Triclinic Pt2Au2Cu3 from first principles

The starting structure is a calculated one from the Alexandria database (agm003304557).

Structure relaxed by r2SCAN in our DFT code. Also run on that structure: the hybrid HSE06 (our DFT code). Relaxed separately: PBEsol (our DFT code) and the machine-learned potential MACE-MPA-0.

Computing times, on virtual CPUs of a shared AMD EPYC server
Method | k-points | One run
r2SCAN (our DFT code) | 14×7×6 | 90 s on 2 CPUs
r2SCAN (VASP) | 14×7×6 | not given
PBEsol (our DFT code) | 14×7×6 | 2 min on 1 CPU
r2SCAN+SOC (our DFT code) | 14×7×6 | 1.9 min on 6 CPUs
HSE06 (our DFT code) | 13×7×6 | 93 s on 8 CPUs
MACE-MPA-0 | n/a | under 1 s on 1 CPU
One run is the wall time to compute the 7-atom cell from scratch, at fixed geometry with those k-points, plus any analysis of its bands, orbitals and charges, which differs between methods.

To within 0.02 Å, the relaxed crystal has the higher symmetry C2/m. In a test of crystals so near a higher symmetry, about one in twenty had stopped over 1 meV per atom short of its minimum. HSE06 tends to make a metal's bands too wide and its moments too large, so a GGA is often nearer to measurement. The density of states is a broadened average over interpolated bands, and can be 20% or more from the value at the Fermi level itself.

Formation energy (eV/atom): r2SCAN gives −0.062, PBEsol gives −0.045, MACE-MPA-0 gives −0.050
Volume per atom (Å³): r2SCAN gives 14.45, PBEsol gives 14.15, MACE-MPA-0 gives 14.93
Bulk modulus (GPa): PBEsol gives 196, MACE-MPA-0 gives 159
Density of states at E_F (states/eV per atom): r2SCAN gives 0.36, HSE06 gives 0.28, PBEsol gives 0.40
Shear modulus (GPa): PBEsol gives 47, MACE-MPA-0 gives 42
Debye temperature from elasticity (K): PBEsol gives 236, MACE-MPA-0 gives 224
Highest phonon at Γ (cm⁻¹): PBEsol gives 222, MACE-MPA-0 gives 203

It has no band gap in r2SCAN. It has none in HSE06 either.

At 0 K, PBEsol finds no imaginary vibration at the zone centre.

{"space_group": "P-1 (No. 2)", "abc_angstrom": [2.793, 6.032, 6.716], "angles": [112.58, 90.07, 103.38], "sites": [["Cu", "1a", 0, 0, 0], ["Cu", "2i", 0.5707, 0.1407, 0.7091], ["Pt", "2i", 0.1323, 0.2646, 0.4259], ["Au", "2i", 0.7085, 0.4168, 0.1379]]}